Crystal record: Pt5NiZn4 (P4/mmm)

The starting structure is a calculated one from the Alexandria database (agm006032950).

Method
We optimised the atoms and lattice with plane-wave r2SCAN in VASP, keeping the symmetry. We then ran PBEsol+SOC (VASP) on the result. For comparison we relaxed it with PBEsol (VASP).

Computing times, on virtual CPUs of a shared Intel Xeon server
Method | k-points | One run
r2SCAN (VASP) | 11×11×2 | not given
r2SCAN (GPAW) | 11×11×2 | 7.8 min on 8 CPUs
PBEsol (VASP) | 11×11×2 | not given
PBEsol+SOC (VASP) | 11×11×2 | not given
revTPSS (VASP) | 11×11×2 | not given
One run is the wall time to compute the 10-atom cell from scratch, at fixed geometry with those k-points, plus any analysis of its bands, orbitals and charges, which differs between methods.

A machine-learned potential finds that this structure, once disturbed, distorts and gains at least 29 meV per atom. r2SCAN tends to overstate a metal's moments. The density of states is a broadened average over interpolated bands, and can be 20% or more from the value at the Fermi level itself. The spins were started parallel, and another order may lie lower.

Structure
The crystal is tetragonal (P4/mmm). Its primitive cell in JSON:
{"lattice_angstrom": [[3.1145, 0.0, 0.0], [0.0, 3.1145, 0.0], [0.0, 0.0, 14.4251]], "species": ["Ni", "Zn", "Zn", "Zn", "Zn", "Pt", "Pt", "Pt", "Pt", "Pt"], "fractional": [[0.0, 0.0, 0.0], [0.0, 0.0, 0.1946], [0.0, 0.0, 0.8054], [0.0, 0.0, 0.3986], [0.0, 0.0, 0.6014], [0.5, 0.5, 0.5], [0.5, 0.5, 0.0957], [0.5, 0.5, 0.9043], [0.5, 0.5, 0.298], [0.5, 0.5, 0.702]]}

Stability
At 0 K, the machine-learned potential MACE-MPA-0 finds it unstable against strain.

Properties
Property | Method and value
Formation energy (eV/atom) | r2SCAN gives −0.481, PBEsol gives −0.416
Spin moment per atom (μB) | r2SCAN gives 0.11, PBEsol gives 0.07, PBEsol+SOC gives 0.07
Volume per atom (Å³) | r2SCAN gives 13.99, PBEsol gives 13.75
Density of states at E_F (states/eV per atom) | r2SCAN gives 0.41, PBEsol gives 0.55, PBEsol+SOC gives 0.57

It has no band gap in r2SCAN, and the states at the Fermi level are mainly Pt d and Ni d.